Trigonal TiNb5Al2C4 from first principles

The starting structure is that of Nb3AlC2 (P6_3/mmc), with 1/6 of the Nb replaced by Ti in one ordered arrangement.

r2SCAN: meta-GGA DFT (our DFT code), gave the structure
PBEsol: plane-wave DFT (our DFT code), relaxed for itself

Computing times, on virtual CPUs of a shared AMD EPYC server
Method | k-points | One run
r2SCAN (our DFT code) | 12×12×2 | 82 s on 1 CPU
PBEsol (our DFT code) | 12×12×2 | 42 s on 1 CPU
mBEEF (VASP) | 12×12×2 | not given
r2SCAN+rVV10 (our DFT code) | 12×12×2 | 45 s on 1 CPU
HSE06 (our DFT code) | 11×11×2 | 93 s on 6 CPUs
One run is the wall time to compute the 12-atom cell from scratch, at fixed geometry with those k-points, plus any analysis of its bands, orbitals and charges, which differs between methods.

The formation energy's elemental references include diamond-cubic C. The resistivity is only the part that phonons cause in a perfect, ordered crystal, by the Boltzmann equation with harmonic phonons and no thermal expansion. In tests, half of 74 compounds measured 1.1 to 2 times r2SCAN's value, or 1.2 to 2.1 times PBEsol's, in part from their defects. A quarter measured more, carbides often several times as much, and a few about a third less than was computed. The mean over directions is the inverse of the mean conductivity, and is near a polycrystal's value.

The crystal is trigonal (P3m1). Its primitive cell in POSCAR format:
TiNb5Al2C4
1.0
3.1216 0 0
-1.5608 2.7034 0
0 0 19.0001
C Al Ti Nb
4 2 1 5
Direct
0.3333 0.6667 0.4312
0.6667 0.3333 0.927
0.3333 0.6667 0.068
0.6667 0.3333 0.5707
0 0 0.7532
0 0 0.2488
0.3333 0.6667 0.8699
0.6667 0.3333 0.3666
0.3333 0.6667 0.6349
0.6667 0.3333 0.1301
0 0 0.5012
0 0 0.9984

Formation energy (eV/atom): r2SCAN gives −0.724, PBEsol gives −0.676
Volume per atom (Å³): r2SCAN gives 13.36, PBEsol gives 13.12
Resistivity from phonons at 300 K (mean over directions), in μΩ cm: r2SCAN gives 51.6, PBEsol gives 40.8
Bulk modulus (GPa): PBEsol gives 202

It has no band gap in r2SCAN, and the states at the Fermi level are mainly Nb d. It has none in HSE06 either.

At 0 K, r2SCAN finds no imaginary vibration in a supercell of 600 atoms.